Relaxed structures: Li2Sn2Se3

In Li2Sn2Se3, a fraction x of the Sn atoms was replaced by Pb. Every composition used one cell of 7 atoms with 2 of these sites, and the atoms and the lattice relaxed.

Li2Sn2Se3 (C2/m), relaxed in HSE06 (our DFT code):
{"group": "C2/m", "cell": {"a": 13.659, "b": 4.287, "c": 6.728, "beta": 117.86}, "sites": [["Li", "4i", 0.1938, 0, 0.0603], ["Se", "2a", 0, 0, 0], ["Se", "4i", 0.2226, 0, 0.7073], ["Sn", "4i", 0.0935, 0.5, 0.3484]]}

Li2Sn2Se3 (C2/m), relaxed in TPSS (VASP):
{"group": "C2/m", "cell": {"a": 13.356, "b": 4.309, "c": 6.738, "beta": 117.45}, "sites": [["Li", "4i", 0.1987, 0, 0.0685], ["Se", "2a", 0, 0, 0], ["Se", "4i", 0.2184, 0, 0.7022], ["Sn", "4i", 0.0882, 0.5, 0.348]]}

Li2Sn2Se3 (C2/m), relaxed in optB88-vdW (CP2K):
{"group": "C2/m", "cell": {"a": 13.416, "b": 4.355, "c": 6.829, "beta": 116.85}, "sites": [["Li", "4i", 0.1987, 0, 0.0693], ["Se", "2a", 0, 0, 0], ["Se", "4i", 0.2176, 0, 0.708], ["Sn", "4i", 0.0887, 0.5, 0.3475]]}

Li2SnPbSe3 (Cm), relaxed in PBEsol (our DFT code):
{"group": "Cm", "cell": {"a": 13.024, "b": 4.285, "c": 6.711, "beta": 116.77}, "sites": [["Li", "2a", 0.2038, 0, 0.0785], ["Li", "2a", 0.2987, 0.5, 0.928], ["Pb", "2a", 0.0821, 0.5, 0.3461], ["Se", "2a", 0.2158, 0, 0.7048], ["Se", "2a", 0.2896, 0.5, 0.3016], ["Se", "2a", 0.499, 0.5, 0.9891], ["Sn", "2a", 0.4111, 0, 0.6519]]}

Li2SnPbSe3 (Cm), relaxed in r2SCAN (our DFT code):
{"group": "Cm", "cell": {"a": 13.513, "b": 4.321, "c": 6.806, "beta": 117.39}, "sites": [["Li", "2a", 0.1979, 0, 0.0691], ["Li", "2a", 0.3041, 0.5, 0.9368], ["Pb", "2a", 0.0881, 0.5, 0.3466], ["Se", "2a", 0.221, 0, 0.7108], ["Se", "2a", 0.2843, 0.5, 0.295], ["Se", "2a", 0.4985, 0.5, 0.9902], ["Sn", "2a", 0.406, 0, 0.6516]]}

Li2SnPbSe3 (Cm), relaxed in LDA (VASP):
{"group": "Cm", "cell": {"a": 12.67, "b": 4.242, "c": 6.638, "beta": 116.37}, "sites": [["Li", "2a", 0.2071, 0, 0.0822], ["Li", "2a", 0.2955, 0.5, 0.9243], ["Pb", "2a", 0.0784, 0.5, 0.346], ["Se", "2a", 0.2136, 0, 0.7038], ["Se", "2a", 0.2918, 0.5, 0.3021], ["Se", "2a", 0.4991, 0.5, 0.9886], ["Sn", "2a", 0.4145, 0, 0.653]]}

Li2SnPbSe3 (Cm), relaxed in TPSS (VASP):
{"group": "Cm", "cell": {"a": 13.371, "b": 4.332, "c": 6.819, "beta": 117.29}, "sites": [["Li", "2a", 0.2007, 0, 0.0743], ["Li", "2a", 0.3014, 0.5, 0.9319], ["Pb", "2a", 0.0848, 0.5, 0.3462], ["Se", "2a", 0.2184, 0, 0.7074], ["Se", "2a", 0.287, 0.5, 0.2981], ["Se", "2a", 0.4989, 0.5, 0.9905], ["Sn", "2a", 0.4087, 0, 0.6517]]}

Li2SnPbSe3 (Cm), relaxed in optB88-vdW (CP2K):
{"group": "Cm", "cell": {"a": 13.42, "b": 4.379, "c": 6.916, "beta": 116.88}, "sites": [["Li", "2a", 0.2009, 0, 0.0738], ["Li", "2a", 0.3015, 0.5, 0.9317], ["Pb", "2a", 0.0854, 0.5, 0.3461], ["Se", "2a", 0.2171, 0, 0.712], ["Se", "2a", 0.287, 0.5, 0.2921], ["Se", "2a", 0.4992, 0.5, 0.9911], ["Sn", "2a", 0.4089, 0, 0.6533]]}

Li2Pb2Se3 (C2/m), relaxed in PBEsol (our DFT code):
{"group": "C2/m", "cell": {"a": 13.097, "b": 4.314, "c": 6.853, "beta": 117.21}, "sites": [["Li", "4i", 0.2033, 0, 0.0763], ["Pb", "4i", 0.0879, 0.5, 0.3442], ["Se", "2a", 0, 0, 0], ["Se", "4i", 0.2094, 0, 0.7051]]}
